Monoclinic Sn2VMn3O8 from first principles

The starting structure is that of VMn5O8 (C2/m), with the Mn on one of its sites replaced by Sn.

VASP relaxed the atoms and the lattice in PBE+U, with PBE PAW potentials (O, V_pv, Mn_pv, Sn_d), a 520 eV cutoff, Gaussian smearing of 0.05 eV, U = 3.25 eV on V d, U = 3.9 eV on Mn d and 4×4×4 k-points along the computed cell's own vectors. r2SCAN was run once at that geometry, with no U, from the same starting spins. The spins are collinear and spin–orbit coupling is left out, so no moment has an orbital part. An atom's moment is the part within a sphere round it, so the atoms' moments needn't add up to the cell's. In a test, such moments on V to Ni lay typically 0.2 to 0.4 μB from measured ordered moments. In a test, a search of spin orders like the one below ended with antiparallel spins for three in four known antiferromagnets, and with parallel ones for seven in eight ferromagnets.

Computing times, on virtual CPUs of a shared Intel Xeon server
Method | k-points | Work | Runs | Total CPU time
PBE+U (VASP) | 4×4×4 | 1 cell of 28 atoms, relaxed | 8 | 11 h
r2SCAN (VASP) | 4×4×4 | 1 cell of 28 atoms, fixed geometry | 1 | 3.1 h
A total includes any relaxation, mostly from another method's geometry, and further runs for band edges, spin states, other properties or references, whose cells and meshes can differ.

A machine-learned potential finds that the relaxed structure, once disturbed, distorts and gains about 34 meV per atom or more. In a metal, r2SCAN tends to overstate moments. The PBE+U formation energy is against the pure elements, each relaxed by the same method but with no U on V or Mn. It includes the fitted corrections of Wang et al. (2021) that the Materials Project uses: −0.687 eV for each O, −1.700 eV for each V and −1.668 eV for each Mn. In a test on known compounds, such values lay typically 0.05 eV per atom from measured enthalpies, and over 0.18 in one case of ten. It doesn't show whether the crystal is stable against other compounds.

Net spin moment of the 28-atom cell: PBE+U gives 5.63 μB, r2SCAN gives 5.51 μB
Formation energy: PBE+U gives −1.932 eV/atom
Volume: PBE+U gives 13.05 Å³ per atom

In PBE+U the state given has antiparallel spins that don't cancel, and no gap or one of under 0.1 eV. Its spins started with sizes of 3 μB on V and 5 μB on Mn. The crystal was first relaxed from a start with parallel spins, and two other patterns of signs were then tried at that geometry. The lower lay 25 meV per atom of Mn or V below the first state, so it was relaxed in its turn and is the one given. The first had parallel spins, with a net moment of 33.64 μB for this cell. An order that wasn't tried may lie lower. The relaxation kept the symmetry of the atoms and their starting spins. Any distortions of under 0.02 Å were then averaged out.

The crystal is monoclinic (C2/m). Its 28-atom cell in POSCAR format:
Sn2VMn3O8
1.0
10.2726 -3.3047 -0.0398
10.2726 3.3047 -0.0398
-1.0075 0 5.3865
O V Mn Sn
16 2 6 4
Direct
0.9401 0.4214 0.6085
0.4214 0.9401 0.6085
0.0599 0.5786 0.3915
0.5786 0.0599 0.3915
0.7949 0.3308 0.8898
0.3308 0.7949 0.8898
0.2051 0.6692 0.1102
0.6692 0.2051 0.1102
0.4316 0.4316 0.6224
0.5684 0.5684 0.3776
0.938 0.938 0.6507
0.062 0.062 0.3493
0.1824 0.1824 0.1091
0.8176 0.8176 0.8909
0.6877 0.6877 0.1358
0.3123 0.3123 0.8642
0.2126 0.2126 0.7852
0.7874 0.7874 0.2148
0.6355 0.6355 0.7469
0.3645 0.3645 0.2531
0.2422 0.7578 0.5
0.7578 0.2422 0.5
0 0 0
0.5 0.5 0
0.3739 0.889 0.2411
0.889 0.3739 0.2411
0.6261 0.111 0.7589
0.111 0.6261 0.7589

Spin moments in μB, in the same order of atoms:
PBE+U: 0.01 0.01 0.01 0.01 −0.02 −0.02 −0.02 −0.02 0.01 0.01 0.00 0.00 0.00 0.00 0.02 0.02 −1.88 −1.88 4.60 4.60 4.61 4.61 −4.58 −4.57 −0.02 −0.02 −0.02 −0.02
r2SCAN: 0.02 0.02 0.02 0.02 −0.04 −0.04 −0.04 −0.04 0.02 0.02 0.01 0.01 0.00 0.00 0.02 0.02 −1.81 −1.81 4.50 4.50 4.52 4.52 −4.48 −4.47 −0.03 −0.03 −0.03 −0.03